Relaxed structures: In2Ga4P3As3

One point defect at a time was put into In2Ga4P3As3: P interstitial; H interstitial. The perfect cell has 24 atoms. Its lattice was held, and the atoms relaxed.

In2Ga4P3As3 (P-4m2), relaxed in r2SCAN (VASP):
{"group": "P-4m2", "cell": {"a": 4.034, "c": 17.175}, "sites": [["As", "1c", 0.5, 0.5, 0.5], ["As", "2e", 0, 0, 0.3361], ["Ga", "2g", 0, 0.5, 0.254], ["Ga", "2g", 0, 0.5, 0.5821], ["In", "2g", 0, 0.5, 0.9112], ["P", "1a", 0, 0, 0], ["P", "2f", 0.5, 0.5, 0.1785]]}

In2Ga4P3As3 (P-4m2), relaxed in PBEsol (VASP):
{"group": "P-4m2", "cell": {"a": 4.026, "c": 17.115}, "sites": [["As", "1c", 0.5, 0.5, 0.5], ["As", "2e", 0, 0, 0.3357], ["Ga", "2g", 0, 0.5, 0.2535], ["Ga", "2g", 0, 0.5, 0.5822], ["In", "2g", 0, 0.5, 0.9114], ["P", "1a", 0, 0, 0], ["P", "2f", 0.5, 0.5, 0.1781]]}

A neutral P interstitial in In2Ga4P3As3 (P-4m2), 24-atom cell, relaxed in r2SCAN (VASP):
25
Lattice="-4.0338 4.0338 0 -4.0338 -4.0338 0 4.0338 0 17.1752" pbc="T T T"
In -3.855 -1.966 1.439
In -4.216 2.068 1.439
P -6.052 -0.902 2.615
P -2.019 1.008 2.621
P -2.019 -1.964 3.233
Ga -2.019 -0.067 4.613
Ga -6.052 0.17 4.607
As -4.037 0.052 5.966
As 0 0.052 5.966
Ga -4.057 -1.965 7.344
Ga -4.015 2.069 7.344
As -2.019 -1.966 8.681
As -2.019 2.068 8.725
Ga -2.019 0.034 10.075
Ga 2.015 0.067 10.074
As -4.036 0.052 11.436
As -0.002 0.052 11.436
Ga 0.025 -1.965 12.809
Ga -0.028 2.068 12.809
P -2.019 -1.968 14.011
P -2.019 2.067 14.105
In -2.019 -0.004 15.558
In 2.015 0.103 15.56
P 0 -3.983 17.051
P -0.003 0.051 17.051

A neutral P interstitial in In2Ga4P3As3 (P-4m2), 24-atom cell, relaxed in PBEsol (VASP):
25
Lattice="-4.026 4.026 0 -4.026 -4.026 0 4.026 0 17.1145" pbc="T T T"
In -3.825 -1.964 1.442
In -4.23 2.062 1.442
P -6.041 -0.88 2.547
P -2.015 0.982 2.548
P -2.015 -1.962 3.236
Ga -2.015 -0.034 4.577
Ga -6.041 0.136 4.576
As -4.028 0.051 5.935
As -0.002 0.051 5.935
Ga -4.043 -1.962 7.313
Ga -4.012 2.064 7.313
As -2.015 -1.962 8.654
As -2.015 2.064 8.692
Ga -2.015 0.035 10.046
Ga 2.011 0.068 10.046
As -4.028 0.051 11.407
As -0.002 0.051 11.407
Ga 0.03 -1.962 12.78
Ga -0.033 2.064 12.78
P -2.015 -1.961 13.967
P -2.015 2.065 14.079
In -2.015 -0.009 15.517
In 2.011 0.113 15.518
P -0.001 -3.976 17.005
P -0.002 0.05 17.005

A neutral H interstitial in In2Ga4P3As3 (P-4m2), 24-atom cell, spin-polarized, relaxed in r2SCAN (VASP):
25
Lattice="-4.0338 4.0338 0 -4.0338 -4.0338 0 4.0338 0 17.1752" pbc="T T T"
P -4.433 0.009 0.257
H -5.635 0.009 1.096
In -3.942 -2.105 1.57
In -3.942 2.122 1.57
P -1.945 -1.988 3.104
P -1.945 2.005 3.104
Ga -6.001 0.009 4.372
Ga -2.015 0.009 4.407
As -4.016 0.009 5.805
As 0.034 0.009 5.766
Ga -4.007 -2.019 7.179
Ga -4.007 2.037 7.179
As -1.992 -2.005 8.574
As -1.992 2.022 8.574
Ga -2.001 0.009 9.973
Ga 2.042 0.009 9.968
As -4.015 0.009 11.368
As 0.02 0.009 11.358
Ga 0.026 -2.007 12.759
Ga 0.026 2.024 12.759
P -1.996 -2.033 14.049
P -1.996 2.051 14.049
In -2.105 0.009 15.515
In 1.873 0.009 15.648
P 3.969 0.009 17.115

A neutral H interstitial in In2Ga4P3As3 (P-4m2), 24-atom cell, spin-polarized, relaxed in PBEsol (VASP):
25
Lattice="-4.026 4.026 0 -4.026 -4.026 0 4.026 0 17.1145" pbc="T T T"
P -4.401 0.009 0.225
H -5.645 0.009 1.063
In -3.913 -2.092 1.559
In -3.913 2.11 1.559
P -1.921 -1.986 3.08
P -1.921 2.003 3.08
Ga -5.981 0.009 4.342
Ga -1.999 0.009 4.376
As 0.042 0.009 5.737
As -4 0.009 5.775
Ga -3.999 -2.016 7.149
Ga -3.999 2.033 7.149
As -1.989 -2.003 8.545
As -1.989 2.02 8.545
Ga -2.006 0.009 9.94
Ga 2.027 0.009 9.942
As -4.016 0.009 11.34
As 0.004 0.009 11.332
Ga 0.004 -2.004 12.731
Ga 0.004 2.022 12.731
P -2.016 -2.046 14.017
P -2.016 2.064 14.017
In -2.107 0.009 15.447
In 1.868 0.009 15.637
P 3.982 0.009 17.068
